Relaxed structures: Cs2MgPb

One point defect at a time was put into Cs2MgPb: Cs vacancy; Pb vacancy. The perfect cell has 32 atoms. Its lattice was held, and the atoms relaxed.

Cs2MgPb (Cmcm), relaxed in r2SCAN+rVV10:
{"group": "Cmcm", "cell": {"a": 12.117, "b": 9.067, "c": 6.889}, "sites": [["Cs", "8g", 0.1682, 0.3648, 0.25], ["Mg", "4a", 0, 0, 0], ["Pb", "4c", 0, 0.2462, 0.75]]}

A neutral Cs vacancy in Cs2MgPb (Cmcm), 32-atom cell, spin-polarized, relaxed in r2SCAN:
31
Lattice="0 9.1628 6.9839 0 -9.1628 6.9839 12.2656 0 0" pbc="T T T"
Pb 0.288 -2.134 1.746
Cs 4.599 -1.33 1.746
Mg 0.098 0.09 3.483
Cs 8.213 0.962 4.811
Cs 10.127 -3.201 5.006
Cs 2.036 -3.307 5.238
Cs 4.044 1.231 5.231
Pb 12.2 2.294 5.243
Cs 2.036 5.856 5.238
Pb 6.075 6.744 5.172
Pb 6.075 -2.419 5.304
Cs 10.127 5.962 5.47
Mg 6.173 4.522 6.947
Mg 0.098 -9.073 6.993
Mg 6.11 -4.618 7.019
Mg 12.221 0.045 6.974
Pb 5.998 -6.838 8.73
Cs 2.025 -5.779 8.73
Cs 10.148 -5.684 8.73
Pb 12.229 -2.17 8.73
Cs 4.058 -1.255 8.73
Cs 8.172 -1.16 8.73
Pb 6.07 2.324 8.73
Cs 10.096 3.269 8.73
Cs 2.03 3.353 8.73
Mg 6.11 -4.618 10.441
Mg 12.221 0.045 10.486
Mg 6.173 4.522 10.513
Cs 4.044 1.231 12.229
Pb 12.2 2.294 12.216
Cs 8.213 0.962 12.649

A neutral Cs vacancy in Cs2MgPb (Cmcm), 32-atom cell, spin-polarized, relaxed in PBEsol:
31
Lattice="0 9.0092 6.8767 0 -9.0092 6.8767 12.0349 0 0" pbc="T T T"
Pb 0.292 -2.168 1.719
Cs 4.514 -1.339 1.719
Pb 5.875 2.222 1.719
Mg 0.1 0.082 3.426
Mg 6.057 -4.559 3.488
Cs 8.07 0.973 4.75
Cs 9.934 -3.126 4.935
Cs 3.947 1.221 5.138
Pb 11.957 -6.691 5.155
Cs 2.016 -3.233 5.157
Pb 5.965 -2.31 5.233
Pb 11.957 2.318 5.16
Cs 2.016 5.776 5.158
Cs 9.934 5.883 5.38
Mg 6.057 4.45 6.827
Mg 0.1 -8.927 6.889
Mg 6.001 -4.542 6.915
Mg 11.989 0.044 6.866
Cs 1.996 -5.704 8.596
Cs 9.939 -5.604 8.596
Pb 12.005 -2.198 8.596
Cs 3.972 -1.256 8.596
Cs 8.038 -1.168 8.596
Pb 5.949 2.229 8.596
Cs 9.888 3.197 8.596
Cs 1.999 3.273 8.596
Mg 6.001 -4.542 10.277
Mg 11.989 0.044 10.326
Pb 5.965 -2.31 11.959
Cs 3.947 1.221 12.054
Cs 8.07 0.973 12.442

A neutral Cs vacancy in Cs2MgPb (Cmcm), 32-atom cell, spin-polarized, relaxed in r2SCAN+rVV10:
31
Lattice="0 9.0667 6.8891 0 -9.0667 6.8891 12.1174 0 0" pbc="T T T"
Pb 0.259 -2.147 1.722
Cs 4.479 -1.314 1.722
Pb 5.922 2.266 1.722
Mg 0.091 0.086 3.432
Mg 6.044 4.491 3.413
Cs 8.124 0.941 4.761
Cs 10.01 -3.173 4.96
Pb 5.996 6.7 5.099
Pb 12.054 -6.765 5.162
Cs 2.013 -3.288 5.174
Pb 5.996 -2.366 5.234
Cs 3.991 1.199 5.159
Pb 12.054 2.302 5.171
Cs 2.013 5.779 5.159
Cs 10.01 5.893 5.374
Mg 0.091 -8.98 6.902
Mg 6.044 -4.576 6.92
Mg 12.073 0.051 6.882
Mg 6.108 4.478 6.856
Cs 2.001 -5.701 8.611
Cs 10.012 -5.627 8.611
Pb 12.081 -2.175 8.611
Cs 4.005 -1.232 8.611
Cs 8.083 -1.139 8.611
Pb 6.017 2.268 8.611
Cs 2.023 3.328 8.611
Cs 9.997 3.299 8.611
Mg 12.073 0.051 10.341
Mg 6.108 4.478 10.367
Cs 3.991 1.199 12.063
Cs 8.124 0.941 12.462

A neutral Pb vacancy in Cs2MgPb (Cmcm), 32-atom cell, spin-polarized, relaxed in r2SCAN:
{"group": "Amm2", "cell": {"a": 12.266, "b": 13.968, "c": 18.326}, "sites": [["Cs", "4c", 0.1671, 0, 0.5579], ["Cs", "4c", 0.171, 0, 0.0593], ["Cs", "4c", 0.3288, 0, 0.7978], ["Cs", "4c", 0.3341, 0, 0.3052], ["Cs", "8f", 0.167, 0.2494, 0.1946], ["Cs", "8f", 0.329, 0.2397, 0.4423], ["Mg", "4d", 0, 0.1232, 0.8762], ["Mg", "4d", 0, 0.1251, 0.3763], ["Mg", "4e", 0.5, 0.1226, 0.1259], ["Mg", "4e", 0.5, 0.1335, 0.6226], ["Pb", "2a", 0, 0, 0.2543], ["Pb", "2a", 0, 0, 0.7532], ["Pb", "2b", 0.5, 0, 0.5053], ["Pb", "4d", 0, 0.2483, 0.9979], ["Pb", "4e", 0.5, 0.2499, 0.7507]]}

A neutral Pb vacancy in Cs2MgPb (Cmcm), 32-atom cell, spin-polarized, relaxed in PBEsol (doubtful):
{"group": "Amm2", "cell": {"a": 12.035, "b": 13.753, "c": 18.018}, "sites": [["Cs", "4c", 0.168, 0, 0.5575], ["Cs", "4c", 0.1693, 0, 0.0582], ["Cs", "4c", 0.3268, 0, 0.7967], ["Cs", "4c", 0.3304, 0, 0.3053], ["Cs", "8f", 0.1675, 0.2492, 0.1953], ["Cs", "8f", 0.3261, 0.242, 0.4436], ["Mg", "4d", 0, 0.123, 0.376], ["Mg", "4d", 0, 0.1232, 0.8765], ["Mg", "4e", 0.5, 0.1151, 0.1285], ["Mg", "4e", 0.5, 0.1304, 0.622], ["Pb", "2a", 0, 0, 0.2491], ["Pb", "2a", 0, 0, 0.7498], ["Pb", "2b", 0.5, 0, 0.4997], ["Pb", "4d", 0, 0.2499, 0.5012], ["Pb", "4e", 0.5, 0.2495, 0.2513]]}

A neutral Pb vacancy in Cs2MgPb (Cmcm), 32-atom cell, spin-polarized, relaxed in r2SCAN+rVV10:
{"group": "Amm2", "cell": {"a": 12.117, "b": 13.778, "c": 18.133}, "sites": [["Cs", "4c", 0.1677, 0, 0.5591], ["Cs", "4c", 0.1721, 0, 0.0598], ["Cs", "4c", 0.3295, 0, 0.8011], ["Cs", "4c", 0.3339, 0, 0.3057], ["Cs", "8f", 0.1676, 0.2497, 0.1937], ["Cs", "8f", 0.3289, 0.2398, 0.4416], ["Mg", "4d", 0, 0.1243, 0.8763], ["Mg", "4d", 0, 0.1252, 0.376], ["Mg", "4e", 0.5, 0.1217, 0.1244], ["Mg", "4e", 0.5, 0.1328, 0.6223], ["Pb", "2a", 0, 0, 0.2524], ["Pb", "2a", 0, 0, 0.7523], ["Pb", "2b", 0.5, 0, 0.503], ["Pb", "4d", 0, 0.2489, 0.9999], ["Pb", "4e", 0.5, 0.2497, 0.2511]]}
